Relaxed structures: Bi2S3

Sheets with different numbers of (0001) layers were taken from layered Bi2S3, stacked as in the bulk. Each sheet stands free in vacuum, and its atoms and in-plane lattice relaxed.

A sheet of Bi2S3 (R-3m), 1 layer, relaxed in r2SCAN+D3(BJ) (VASP):
5
Lattice="4.0052 0 0 -2.0026 3.4686 0 0 0 19.6399" pbc="T T F"
S 0 2.312 6.511
Bi 2.003 1.156 7.948
S 0 0 9.82
Bi 0 2.312 11.692
S 2.003 1.156 13.129

A sheet of Bi2S3 (R-3m), 1 layer, relaxed in rev-vdW-DF2 (Quantum ESPRESSO):
5
Lattice="4.0159 0 0 -2.0079 3.4779 0 0 0 19.6399" pbc="T T F"
S 0 2.319 6.486
Bi 2.008 1.159 7.944
S 0 0 9.82
Bi 0 2.319 11.696
S 2.008 1.159 13.154

A sheet of Bi2S3 (R-3m), 2 layers, relaxed in r2SCAN+D3(BJ) (VASP):
10
Lattice="4.0097 0 0 -2.0049 3.4725 0 0 0 28.8936" pbc="T T F"
S 0 2.315 6.462
Bi 2.005 1.158 7.896
S 0 0 9.765
Bi 0 2.315 11.63
S 2.005 1.158 13.063
S 0 0 15.831
Bi 0 2.315 17.264
S 2.005 1.158 19.129
Bi 0 0 20.997
S 0 2.315 22.431

A sheet of Bi2S3 (R-3m), 2 layers, relaxed in rev-vdW-DF2 (Quantum ESPRESSO):
10
Lattice="4.0241 0 0 -2.012 3.485 0 0 0 28.8936" pbc="T T F"
S 0 2.323 6.475
Bi 2.012 1.162 7.928
S 0 0 9.801
Bi 0 2.323 11.67
S 2.012 1.162 13.13
S 0 0 15.763
Bi 0 2.323 17.224
S 2.012 1.162 19.092
Bi 0 0 20.965
S 0 2.323 22.418

A sheet of Bi2S3 (R-3m), 3 layers, relaxed in r2SCAN+D3(BJ) (VASP):
15
Lattice="4.012 0 0 -2.006 3.4745 0 0 0 38.1473" pbc="T T F"
S 0 2.316 6.421
Bi 2.006 1.158 7.853
S 0 0 9.721
Bi 0 2.316 11.584
S 2.006 1.158 13.015
S 0 0 15.78
Bi 0 2.316 17.21
S 2.006 1.158 19.074
Bi 0 0 20.937
S 0 2.316 22.367
S 2.006 1.158 25.132
Bi 0 0 26.563
S 0 2.316 28.427
Bi 2.006 1.158 30.294
S 0 0 31.726

A sheet of Bi2S3 (R-3m), 3 layers, relaxed in rev-vdW-DF2 (Quantum ESPRESSO):
15
Lattice="4.0261 0 0 -2.0131 3.4867 0 0 0 38.1473" pbc="T T F"
S 0 2.324 6.448
Bi 2.013 1.162 7.9
S 0 0 9.773
Bi 0 2.324 11.642
S 2.013 1.162 13.101
S 0 0 15.746
Bi 0 2.324 17.204
S 2.013 1.162 19.074
Bi 0 0 20.943
S 0 2.324 22.401
S 2.013 1.162 25.046
Bi 0 0 26.506
S 0 2.324 28.374
Bi 2.013 1.162 30.248
S 0 0 31.699
